Relaxed structures: TiSi2O6

In TiSi2O6, every Ti atom was replaced by Ge, Zr or Hf. Each began in the structure of TiSi2O6, and the atoms and the lattice relaxed within its symmetry.

HfSi2O6 (C2), held on the lattice of TiSi2O6, relaxed in PBE (VASP):
{"group": "C2", "cell": {"a": 9.477, "b": 5.055, "c": 5.771, "beta": 91.15}, "sites": [["Hf", "2b", 0, 0.4525, 0.5], ["O", "4c", 0.0876, 0.681, 0.7304], ["O", "4c", 0.139, 0.2402, 0.3414], ["O", "4c", 0.2266, 0.082, 0.9271], ["Si", "4c", 0.2369, 0.7705, 0.848]]}
